AgZnCdTlS4 (I-4)

This crystal was modelled from AgCd2TlS4 (I-42m) by replacing 50% of the Cd by Zn in an ordered pattern.

How was it computed?
We optimised the atoms and lattice with plane-wave PBEsol in VASP, keeping the symmetry. For comparison we relaxed it with the hybrid HSE06 (VASP) and the machine-learned potential MACE-MPA-0.

Computing times, on virtual CPUs of a shared AMD EPYC server
Method | k-points | One run
PBEsol (VASP) | 6×6×6 | not given
r2SCAN (GPAW) | 6×6×6 | 15 min on 8 CPUs
PBE0 (VASP) | 3×3×3 | not given
HSE06 (VASP) | 3×3×3 | not given
MACE-MPA-0 | n/a | under 1 s on 1 CPU
One run is the wall time to compute the 8-atom cell from scratch, at fixed geometry with those k-points, plus any analysis of its bands, orbitals and charges, which differs between methods. Semilocal runs correct the energies, forces and stresses of HSE06 (VASP) for a coarse k-mesh, and a single run's time leaves them out.

Spin-orbit coupling is left out of the properties listed below, though the crystal holds Tl. The formation energy's elemental references include the S8 molecule. The HSE06 k-mesh is coarse, which can put its gap about 0.05 eV off.

Where are the atoms?
The crystal is tetragonal (I-4). Its primitive cell in extended XYZ format, in Å:
8
Lattice="-2.8643 2.8643 5.6777 2.8643 -2.8643 5.6777 2.8643 2.8643 -5.6777" pbc="T T T"
S 1.495 -1.322 4.184
S 1.542 1.369 1.494
S 1.369 4.186 -1.494
S 1.322 1.495 7.172
Ag 0 0 5.678
Zn 2.864 0 2.839
Cd 0 2.864 2.839
Tl 0 0 0

What does the calculation predict?
Property | PBEsol | HSE06 | MACE-MPA-0
Band gap (eV) | 0.28 | 1.42 | n/a
Formation energy (eV/atom) | −0.421 | −0.515 | −0.426
Volume per atom (Å³) | 23.29 | 24.07 | 24.63
Bulk modulus (GPa) | 64 | n/a | 49
Harmonic-mean electron mass (m_e) | n/a | 0.149 | n/a
Harmonic-mean hole mass (m_e) | n/a | 0.34 | n/a

The PBEsol gap is so narrow that the bands may be crossed or inverted. PBE0 typically makes a semiconductor's gap 0.5 eV too wide. The hybrid PBE0 in the program VASP disagrees on the band gap, giving 1.97 eV. SOGGA in the program VASP disagrees on the harmonic-mean hole mass, giving 0.15 m_e.

What is known of its stability?
At 0 K, PBEsol finds no imaginary vibration at the zone centre.